Computed properties of FeV2O6 (C2/m)

FeV2O6 was built from CoV2O6 (C2) by replacing Co by Fe.

Method
Structure relaxed by PBEsol in the program Quantum ESPRESSO.

Computing times, on virtual CPUs of a shared server
Method | k-points | One run
PBEsol (Quantum ESPRESSO) | 10×10×4 | 2.7 min on 16 CPUs
One run is the wall time to compute the 9-atom cell from scratch, at fixed geometry with those k-points, plus any analysis of its bands, orbitals and charges, which differs between methods.

The density of states is a broadened average over interpolated bands, and can be 20% or more from the value at the Fermi level itself. PBEsol often misses the gap of magnetic compounds like this one. The spins were started parallel, and another order may lie lower.

Properties
Formation energy (eV/atom): PBEsol gives −2.098
Spin moment per atom (μB): PBEsol gives 0.44
Volume per atom (Å³): PBEsol gives 12.61
Density of states at E_F (states/eV per atom): PBEsol gives 0.48

It has no band gap in PBEsol, and the states at the Fermi level are mainly Fe d and V d. The machine-learned potential PET-OMat-S has no result, as it relaxes the parent to another structure.

Structure
The crystal is monoclinic (C2/m). Its primitive cell in extended XYZ format, in Å:
9
Lattice="4.8695 -1.6307 0.8866 4.8695 1.6307 0.8866 -1.3654 0 6.896" pbc="T T T"
O 7.148 -0.041 5.515
O 0.248 -0.041 5.841
O 8.125 -0.041 2.829
O 1.225 -0.041 3.154
O 2.793 -0.041 6.685
O 5.581 -0.041 1.985
V 6.571 -0.041 3.386
V 1.803 -0.041 5.283
Fe 4.869 1.59 0.887